SnPb3SSe3 (R3m)

SnPb3SSe3 was built from SnGe3SSe3 (R3m; itself made from GeSe by substitution) by replacing Ge by Pb.

Our DFT code relaxed the cell in PBEsol, with our DFT code's soft PAW datasets, plane waves to 420 eV, Gaussian smearing of 0.1 eV. That geometry also served for the hybrid HSE06 (our DFT code). A copy was also relaxed with the machine-learned potential PET-OMat-S and r2SCAN (VASP).

Computing times, on virtual CPUs of a shared AMD EPYC server
Method | k-points | One run
PBEsol (our DFT code) | 10×10×10 | 2.7 min on 1 CPU
r2SCAN (VASP) | 10×10×10 | not given
MS0 (VASP) | 10×10×10 | not given
CAM-B3LYP (our DFT code) | 5×5×5 | 1.7 min on 4 CPUs
HSE06 (our DFT code) | 10×10×10 | 2.8 min on 16 CPUs
PET-OMat-S | n/a | under 1 s on 1 CPU
One run is the wall time to compute the 8-atom cell from scratch, at fixed geometry with those k-points, plus any analysis of its bands, orbitals and charges, which differs between methods.

Spin-orbit coupling is left out of the properties listed below, though the crystal holds Pb. The formation energy's elemental references include the S8 molecule.

The crystal is trigonal (R3m). Its primitive cell in fractional coordinates:
a, b, c = 4.252, 4.252, 14.109 Å; α, β, γ = 98.67°, 90°, 120°
S 0.1256 0.2513 0.3769
Pb 0.9997 0.9993 0.999
Pb 0.7524 0.5048 0.2572
Pb 0.4986 0.9972 0.4958
Se 0.376 0.7521 0.1281
Se 0.8754 0.7509 0.6263
Se 0.6231 0.2462 0.8693
Sn 0.2491 0.4983 0.7474

Sn has 6 Se at 2.98 Å.

Band gap (eV): HSE06 gives 0.35, r2SCAN gives 0.38
Formation energy (eV/atom): PBEsol gives −0.519, PET-OMat-S gives −0.528, r2SCAN gives −0.607
Volume per atom (Å³): PBEsol gives 27.20, PET-OMat-S gives 28.72, r2SCAN gives 28.22
Bulk modulus (GPa): PET-OMat-S gives 47

CAM-B3LYP typically makes a semiconductor's gap 2.5 eV too wide. The hybrid CAM-B3LYP in our DFT code disagrees on the band gap, giving 2.45 eV.

At 0 K, PET-OMat-S finds no imaginary vibration in a supercell of 32 atoms.